ZrSnSi2O8 (Cm)

This crystal was built from GeSi3O8 (Fmm2; itself made from SiO2 by substitution) by replacing Ge by Sn, then replacing Sn by Zr, then replacing 33.3% of the Si by Sn in an ordered pattern.

Method
The geometry is from PBE (VASP, 520 eV cutoff) under symmetry constraints. Single-point runs followed with the hybrid HSE03 (VASP). Values from the machine-learned potential SevenNet-l3i5 follow a separate relaxation.

Computing times, on virtual CPUs of a shared server
Method | k-points | One run
PBE (VASP) | 5×5×5 | 4.8 min on 2 CPUs
r2SCAN (VASP) | 5×5×5 | 6 min on 6 CPUs
HSE03 (VASP) | 3×3×3 | 5.4 min on 16 CPUs
SevenNet-l3i5 | n/a | under 1 s on 1 CPU
One run is the wall time to compute the 12-atom cell from scratch, at fixed geometry with those k-points, plus any analysis of its bands, orbitals and charges, which differs between methods.

A machine-learned potential finds that this structure, once disturbed, distorts and gains at least 9 meV per atom.

Properties
Band gap (eV): PBE gives 3.45, HSE03 gives 4.94
Formation energy (eV/atom): PBE gives −2.525, SevenNet-l3i5 gives −2.487
Volume per atom (Å³): PBE gives 22.90, SevenNet-l3i5 gives 23.28
Harmonic-mean electron mass (m_e): PBE gives 1.062

In PBE the gap is direct; the valence edge is mainly O p; the conduction edge is mainly Sn s, O p and O s.

Stability
At 0 K, SevenNet-l3i5 finds it unstable, with imaginary vibration at the zone centre (down to 77i cm⁻¹).

Structure
The crystal is monoclinic (Cm). Its primitive cell in fractional coordinates:
a, b, c = 5.824, 7.568, 7.363 Å; α, β, γ = 83.81°, 113.3°, 112.63°
O 0.9805 0.9525 0.4666
O 0.0159 0.5386 0.0384
O 0.5612 0.5386 0.0384
O 0.4387 0.9525 0.4666
O 0.7461 0.7261 0.7661
O 0.0005 0.8632 0.1377
O 0.0015 0.1992 0.8039
O 0.2469 0.2208 0.273
Sn 0.7993 0.9665 0.6321
Si 0.8322 0.6666 0.9977
Si 0.1707 0.9997 0.3417
Zr 0.2066 0.3755 0.0377

Zr has 4 O at 1.95 to 1.97 Å; Si has 4 O at 1.62 to 1.64 Å; Sn has 4 O at 1.93 to 1.95 Å.